Relaxed structures: Ca2Hg2CSe

In Ca2Hg2CSe, every Se atom was replaced by S or Te. Each began in the structure of Ca2Hg2CSe, and the atoms and the lattice relaxed within its symmetry.

Ca2Hg2CTe (P-6), held on the lattice of Ca2Hg2CSe, relaxed in PBE (VASP):
{"group": "P-6", "cell": {"a": 7.627, "c": 8.044}, "sites": [["C", "1d", "1/3", "2/3", 0.5], ["C", "2g", 0, 0, 0.3161], ["Ca", "6l", 0.0233, 0.6345, 0.2619], ["Hg", "3j", 0.2242, 0.0086, 0], ["Hg", "3k", 0.0283, 0.2683, 0.5], ["Te", "1c", "1/3", "2/3", 0], ["Te", "1e", "2/3", "1/3", 0], ["Te", "1f", "2/3", "1/3", 0.5]]}
